Relaxed structures: CaRh2

One point defect at a time was put into CaRh2: Rh-on-Ca antisite; Rh vacancy; O interstitial. The perfect cell has 24 atoms. Its lattice was held, and the atoms relaxed.

CaRh2 (Fd-3m), relaxed in r2SCAN:
{"group": "Fd-3m", "origin": 2, "cell": {"a": 7.502}, "sites": [["Ca", "8a", 0.125, 0.125, 0.125], ["Rh", "16d", 0, 0, 0.5]]}

A neutral Rh-on-Ca antisite in CaRh2 (Fd-3m), 24-atom cell, relaxed in r2SCAN:
{"group": "P-43m", "cell": {"a": 7.502}, "sites": [["Ca", "3c", 0, 0.5, 0.5], ["Ca", "4e", 0.2456, 0.2456, 0.7544], ["Rh", "1a", 0, 0, 0], ["Rh", "4e", 0.3763, 0.3763, 0.3763], ["Rh", "12i", 0.1188, 0.1188, 0.361]]}

A neutral Rh-on-Ca antisite in CaRh2 (Fd-3m), 24-atom cell, relaxed in PBE:
{"group": "P-43m", "cell": {"a": 7.563}, "sites": [["Ca", "3c", 0, 0.5, 0.5], ["Ca", "4e", 0.2454, 0.2454, 0.7546], ["Rh", "1a", 0, 0, 0], ["Rh", "4e", 0.3762, 0.3762, 0.3762], ["Rh", "12i", 0.119, 0.119, 0.3615]]}

A neutral Rh vacancy in CaRh2 (Fd-3m), 24-atom cell, relaxed in r2SCAN:
{"group": "R-3m", "cell": {"a": 10.609, "c": 12.994}, "sites": [["Ca", "6c", 0, 0, 0.3766], ["Ca", "18h", 0.0021, 0.501, 0.6248], ["Rh", "9e", 0, 0.5, 0], ["Rh", "18g", 0, 0.249, 0.5], ["Rh", "18h", 0.0817, 0.1633, 0.1721]]}

A neutral Rh vacancy in CaRh2 (Fd-3m), 24-atom cell, relaxed in PBE:
{"group": "R-3m", "cell": {"a": 10.696, "c": 13.1}, "sites": [["Ca", "6c", 0, 0, 0.3766], ["Ca", "18h", 0.0017, 0.5009, 0.6248], ["Rh", "9e", 0, 0.5, 0], ["Rh", "18g", 0, 0.2493, 0.5], ["Rh", "18h", 0.0817, 0.1635, 0.172]]}

A neutral O interstitial in CaRh2 (Fd-3m), 24-atom cell, relaxed in r2SCAN:
{"group": "R3m", "cell": {"a": 10.609, "c": 12.994}, "sites": [["Ca", "3a", 0, 0, 0.7654], ["Ca", "3a", 0, 0, 0.9983], ["Ca", "9b", 0.1671, 0.3341, 0.0715], ["Ca", "9b", 0.1697, 0.3394, 0.3211], ["O", "3a", 0, 0, 0.6], ["Rh", "3a", 0, 0, 0.3623], ["Rh", "9b", 0.0921, 0.1842, 0.5273], ["Rh", "9b", 0.1675, 0.0837, 0.2006], ["Rh", "9b", 0.1707, 0.3414, 0.6999], ["Rh", "18c", 0.0019, 0.2523, 0.8646]]}

A neutral O interstitial in CaRh2 (Fd-3m), 24-atom cell, relaxed in PBE:
{"group": "R3m", "cell": {"a": 10.696, "c": 13.1}, "sites": [["Ca", "3a", 0, 0, 0.7646], ["Ca", "3a", 0, 0, 0.9982], ["Ca", "9b", 0.1669, 0.3338, 0.0716], ["Ca", "9b", 0.1693, 0.3385, 0.3213], ["O", "3a", 0, 0, 0.5996], ["Rh", "3a", 0, 0, 0.3623], ["Rh", "9b", 0.0919, 0.1838, 0.5273], ["Rh", "9b", 0.1676, 0.0838, 0.2006], ["Rh", "9b", 0.1707, 0.3413, 0.7], ["Rh", "18c", 0.0016, 0.2522, 0.8646]]}
